Relaxed structures: SrSbO2Cl

Films of SrSbO2Cl with (010) faces were cut to different thicknesses. Each has the bulk's composition, and bare surfaces. Indices refer to the conventional cell of the ordered crystal (P21/m). The in-plane lattice was held at the bulk's, and all atoms relaxed.

SrSbO2Cl (P21/m), relaxed in r2SCAN+rVV10:
{"group": "P2_1/m", "cell": {"a": 6.756, "b": 4.158, "c": 7.649, "beta": 103.61}, "sites": [["Cl", "2e", 0.4181, 0.25, 0.6763], ["O", "2e", 0.0043, 0.25, 0.3316], ["O", "2e", 0.0465, 0.25, 0.9241], ["Sb", "2e", 0.1583, 0.75, 0.9146], ["Sr", "2e", 0.1914, 0.75, 0.4229]]}

The (010) surface of SrSbO2Cl (P21/m), 4.2 Å film, relaxed in HSE06:
10
Lattice="7.7151 -0.0182 0 -1.6488 6.7271 0 0 0 15.0766" pbc="T T F"
Cl 2.137 3.952 5.957
O 0.594 0.399 6.453
O 5.229 0.548 6.841
Sr 2.981 1.385 6.784
Sb 6.845 1.257 7.539
Sb -0.779 5.452 7.538
O 0.837 6.161 8.235
Sr 3.085 5.323 8.292
O 5.472 6.31 8.624
Cl 3.929 2.757 9.12

The (010) surface of SrSbO2Cl (P21/m), 4.2 Å film, relaxed in PBEsol:
10
Lattice="7.6488 0.0015 0 -1.6177 6.5587 0 0 0 15.0766" pbc="T T F"
Cl 1.748 3.825 6.248
O 0.653 0.19 6.409
O 5.142 0.373 6.643
Sr 2.928 1.298 6.716
Sb 6.746 1.248 7.253
Sb -0.715 5.312 7.823
Sr 3.103 5.263 8.361
O 0.889 6.187 8.433
O 5.378 6.37 8.668
Cl 4.283 2.735 8.829

The (010) surface of SrSbO2Cl (P21/m), 4.2 Å film, relaxed in r2SCAN:
10
Lattice="7.6928 0.0065 0 -1.6227 6.6669 0 0 0 15.0766" pbc="T T F"
Cl 1.956 3.931 6.086
O 0.62 0.277 6.42
O 5.206 0.467 6.73
Sr 2.957 1.345 6.722
Sb 6.81 1.273 7.378
Sb -0.74 5.4 7.699
O 0.864 6.206 8.346
Sr 3.113 5.329 8.354
O 5.45 6.396 8.657
Cl 4.114 2.742 8.99

The (010) surface of SrSbO2Cl (P21/m), 4.2 Å film, relaxed in r2SCAN+rVV10:
10
Lattice="7.6491 0.0175 0 -1.6039 6.5632 0 0 0 15.0766" pbc="T T F"
Cl 1.857 3.887 6.163
O 0.63 0.19 6.407
O 5.17 0.405 6.668
Sr 2.931 1.298 6.676
Sb 6.764 1.269 7.273
Sb -0.719 5.312 7.804
Sr 3.114 5.282 8.401
O 0.875 6.175 8.409
O 5.415 6.391 8.669
Cl 4.188 2.694 8.914

The (010) surface of SrSbO2Cl (P21/m), 6.2 Å film, relaxed in HSE06:
15
Lattice="7.7151 -0.0182 0 -1.6488 6.7271 0 0 0 17.1533" pbc="T T F"
Cl 1.754 3.554 6.322
Sr 2.954 0.971 6.529
O 0.592 0.022 6.588
Sb 6.714 1.184 6.614
O 5.228 -0.012 6.735
O 7.229 1.023 8.577
Cl 4.44 2.635 8.577
Sr 2.983 5.111 8.577
Sb -0.973 5.968 8.577
O 0.888 6.502 8.577
O 5.228 -0.012 10.418
Sb 6.714 1.184 10.54
O 0.592 0.022 10.566
Sr 2.954 0.971 10.624
Cl 1.754 3.554 10.831

The (010) surface of SrSbO2Cl (P21/m), 6.2 Å film, relaxed in PBEsol:
15
Lattice="7.6488 0.0015 0 -1.6177 6.5587 0 0 0 17.1533" pbc="T T F"
Cl 1.648 3.495 6.423
Sr 2.921 0.964 6.53
Sb 6.671 1.2 6.6
O -1.006 6.545 6.558
O 3.556 6.546 6.706
O 7.194 1.016 8.577
Cl 4.45 2.577 8.577
Sr 3 5.011 8.577
Sb -0.92 5.768 8.577
O 0.938 6.365 8.577
O 3.556 6.546 10.447
Sr 2.921 0.964 10.623
Sb 6.671 1.2 10.553
O -1.006 6.545 10.595
Cl 1.648 3.495 10.73

The (010) surface of SrSbO2Cl (P21/m), 6.2 Å film, relaxed in r2SCAN:
15
Lattice="7.6928 0.0065 0 -1.6227 6.6669 0 0 0 17.1533" pbc="T T F"
Cl 1.715 3.564 6.357
Sr 2.944 0.97 6.512
O 0.6 0.01 6.574
Sb 6.701 1.208 6.605
O 3.6 6.66 6.723
O 7.217 1.037 8.577
Cl 4.434 2.603 8.577
Sr 3.013 5.084 8.577
Sb -0.936 5.892 8.577
O 0.919 6.46 8.577
O 3.6 6.66 10.431
Sb 6.701 1.208 10.548
O 0.6 0.01 10.579
Sr 2.944 0.97 10.641
Cl 1.715 3.564 10.796

The (010) surface of SrSbO2Cl (P21/m), 6.2 Å film, relaxed in r2SCAN+rVV10:
15
Lattice="7.6491 0.0175 0 -1.6039 6.5632 0 0 0 17.1533" pbc="T T F"
Cl 1.67 3.538 6.389
Sr 2.925 0.952 6.501
Sb 6.672 1.217 6.605
O -1.003 6.556 6.57
O 3.594 6.558 6.705
O 7.179 1.028 8.577
Cl 4.424 2.558 8.577
Sr 3.024 5.023 8.577
Sb -0.912 5.773 8.577
O 0.931 6.371 8.577
O 3.594 6.558 10.448
Sb 6.672 1.217 10.549
O -1.003 6.556 10.584
Sr 2.925 0.952 10.653
Cl 1.67 3.538 10.764

The (010) surface of SrSbO2Cl (P21/m), 8.3 Å film, relaxed in HSE06:
20
Lattice="7.7151 -0.0182 0 -1.6488 6.7271 0 0 0 19.2299" pbc="T T F"
Cl 1.891 4.067 6.225
O 0.686 0.457 6.581
O 5.254 0.503 6.609
Sr 3.018 1.485 6.582
Sb 6.792 1.564 7.001
Sb -0.745 5.957 8.25
Sr 3.122 5.552 8.413
O 2.603 0.116 8.55
O 7.072 0.539 8.739
Cl 4.516 2.962 8.781
Cl 1.55 3.747 10.449
O -1.006 6.17 10.491
O 3.463 6.593 10.68
Sr 2.944 1.157 10.817
Sb 6.811 0.752 10.98
Sb -0.726 5.145 12.229
Sr 3.049 5.224 12.648
O 0.812 6.206 12.621
O 5.38 6.252 12.648
Cl 4.175 2.642 13.005

The (010) surface of SrSbO2Cl (P21/m), 8.3 Å film, relaxed in PBEsol:
20
Lattice="7.6488 0.0015 0 -1.6177 6.5587 0 0 0 19.2299" pbc="T T F"
Cl 1.717 3.973 6.37
O 0.69 0.389 6.562
O 5.177 0.461 6.554
Sr 2.963 1.438 6.574
Sb 6.718 1.54 6.971
Sb -0.697 5.738 8.267
Sr 3.137 5.433 8.43
O 2.612 0.123 8.549
O 6.967 0.505 8.729
Cl 4.503 2.872 8.755
Cl 1.528 3.688 10.475
O -0.936 6.055 10.501
O 3.419 6.437 10.681
Sr 2.894 1.127 10.8
Sb 6.729 0.823 10.963
Sb -0.686 5.02 12.259
Sr 3.068 5.122 12.656
O 0.854 6.1 12.676
O 5.341 6.171 12.668
Cl 4.314 2.588 12.86

The (010) surface of SrSbO2Cl (P21/m), 8.3 Å film, relaxed in r2SCAN:
20
Lattice="7.6928 0.0065 0 -1.6227 6.6669 0 0 0 19.2299" pbc="T T F"
Cl 1.868 4.07 6.248
O 0.692 0.439 6.57
O 5.247 0.506 6.584
Sr 3.006 1.473 6.561
Sb 6.777 1.585 6.988
Sb -0.714 5.877 8.253
Sr 3.162 5.522 8.422
O 2.603 0.119 8.545
O 7.042 0.555 8.736
Cl 4.521 2.919 8.805
Cl 1.549 3.754 10.425
O -0.972 6.118 10.494
O 3.467 6.555 10.685
Sr 2.908 1.151 10.808
Sb 6.784 0.797 10.977
Sb -0.707 5.088 12.242
O 0.823 6.167 12.646
Sr 3.064 5.201 12.669
O 5.378 6.234 12.659
Cl 4.202 2.603 12.982

The (010) surface of SrSbO2Cl (P21/m), 8.3 Å film, relaxed in r2SCAN+rVV10:
20
Lattice="7.6491 0.0175 0 -1.6039 6.5632 0 0 0 19.2299" pbc="T T F"
Cl 1.831 4.041 6.269
O 0.688 0.422 6.567
O 5.224 0.51 6.574
Sr 2.986 1.449 6.551
Sb 6.746 1.596 6.988
Sb -0.7 5.761 8.257
Sr 3.171 5.452 8.43
O 2.59 0.122 8.545
O 7.002 0.566 8.737
Cl 4.516 2.87 8.828
Cl 1.529 3.711 10.402
O -0.957 6.015 10.493
O 3.455 6.459 10.685
Sr 2.874 1.129 10.8
Sb 6.745 0.819 10.973
Sb -0.701 4.984 12.242
Sr 3.059 5.132 12.679
O 0.821 6.07 12.656
O 5.357 6.159 12.663
Cl 4.214 2.54 12.961
